Relaxed structures: ZnMg3SeTe3

In ZnMg3SeTe3, a fraction x of the Te atoms was replaced by S. Every composition used one cell of 8 atoms with 3 of these sites, and the atoms and the lattice relaxed.

ZnMg3SeTe3 (Pmm2), relaxed in r2SCAN+D4:
{"group": "Pmm2", "cell": {"a": 4.385, "b": 8.914, "c": 6.188}, "sites": [["Mg", "1b", 0, 0.5, 0.006], ["Mg", "2h", 0.5, 0.2283, 0.5135], ["Se", "1c", 0.5, 0, 0.7692], ["Te", "1d", 0.5, 0.5, 0.7359], ["Te", "2g", 0, 0.2346, 0.2403], ["Zn", "1a", 0, 0, 0.9812]]}

ZnMg3SeTe2S (Pm), relaxed in r2SCAN:
{"group": "Pm", "cell": {"a": 5.969, "b": 4.272, "c": 8.677, "beta": 90.29}, "sites": [["Mg", "1a", 0.026, 0, 0.4756], ["Mg", "1b", 0.4621, 0.5, 0.2275], ["Mg", "1b", 0.5308, 0.5, 0.7712], ["S", "1a", 0.2432, 0, 0.2335], ["Se", "1b", 0.7687, 0.5, 0.0176], ["Te", "1a", 0.2387, 0, 0.7666], ["Te", "1b", 0.737, 0.5, 0.487], ["Zn", "1a", 0.9934, 0, 0.021]]}

ZnMg3SeTe2S (Pm), relaxed in PBEsol:
{"group": "Pm", "cell": {"a": 5.938, "b": 4.248, "c": 8.652, "beta": 90.34}, "sites": [["Mg", "1a", 0.0271, 0, 0.4757], ["Mg", "1b", 0.4612, 0.5, 0.2263], ["Mg", "1b", 0.5319, 0.5, 0.7717], ["S", "1a", 0.2426, 0, 0.2325], ["Se", "1b", 0.7713, 0.5, 0.0183], ["Te", "1a", 0.2371, 0, 0.7676], ["Te", "1b", 0.7353, 0.5, 0.4867], ["Zn", "1a", 0.9934, 0, 0.0213]]}

ZnMg3SeTe2S (Pm), relaxed in r2SCAN+D4:
{"group": "Pm", "cell": {"a": 5.942, "b": 4.256, "c": 8.65, "beta": 90.3}, "sites": [["Mg", "1a", 0.0267, 0, 0.4757], ["Mg", "1b", 0.4617, 0.5, 0.2274], ["Mg", "1b", 0.5312, 0.5, 0.7711], ["S", "1a", 0.2434, 0, 0.2335], ["Se", "1b", 0.7686, 0.5, 0.0178], ["Te", "1a", 0.2385, 0, 0.7667], ["Te", "1b", 0.7368, 0.5, 0.4868], ["Zn", "1a", 0.993, 0, 0.0211]]}

ZnMg3SeTeS2 (Pmm2), relaxed in PBEsol:
{"group": "Pmm2", "cell": {"a": 4.139, "b": 8.341, "c": 5.743}, "sites": [["Mg", "1b", 0, 0.5, 0.0485], ["Mg", "2h", 0.5, 0.2273, 0.4752], ["S", "2g", 0, 0.2314, 0.242], ["Se", "1c", 0.5, 0, 0.7724], ["Te", "1d", 0.5, 0.5, 0.739], ["Zn", "1a", 0, 0, 0.0057]]}

ZnMg3SeTeS2 (Pmm2), relaxed in r2SCAN+D4:
{"group": "Pmm2", "cell": {"a": 4.141, "b": 8.335, "c": 5.75}, "sites": [["Mg", "1b", 0, 0.5, 0.0477], ["Mg", "2h", 0.5, 0.2282, 0.4754], ["S", "2g", 0, 0.2324, 0.2432], ["Se", "1c", 0.5, 0, 0.7698], ["Te", "1d", 0.5, 0.5, 0.7402], ["Zn", "1a", 0, 0, 0.0051]]}

ZnMg3SeS3 (Pmm2), relaxed in r2SCAN:
{"group": "Pmm2", "cell": {"a": 4.01, "b": 7.986, "c": 5.678}, "sites": [["Mg", "1b", 0, 0.5, 0.992], ["Mg", "2h", 0.5, 0.2526, 0.4928], ["S", "1d", 0.5, 0.5, 0.7445], ["S", "2g", 0, 0.2479, 0.2446], ["Se", "1c", 0.5, 0, 0.7691], ["Zn", "1a", 0, 0, 0.0195]]}

ZnMg3SeS3 (Pmm2), relaxed in PBEsol:
{"group": "Pmm2", "cell": {"a": 3.999, "b": 7.956, "c": 5.666}, "sites": [["Mg", "1b", 0, 0.5, 0.9918], ["Mg", "2h", 0.5, 0.252, 0.4926], ["S", "1d", 0.5, 0.5, 0.744], ["S", "2g", 0, 0.247, 0.2438], ["Se", "1c", 0.5, 0, 0.7716], ["Zn", "1a", 0, 0, 0.0199]]}

ZnMg3SeS3 (Pmm2), relaxed in r2SCAN+D4:
{"group": "Pmm2", "cell": {"a": 3.997, "b": 7.958, "c": 5.659}, "sites": [["Mg", "1b", 0, 0.5, 0.992], ["Mg", "2h", 0.5, 0.2527, 0.4928], ["S", "1d", 0.5, 0.5, 0.7447], ["S", "2g", 0, 0.2479, 0.2447], ["Se", "1c", 0.5, 0, 0.7689], ["Zn", "1a", 0, 0, 0.0195]]}
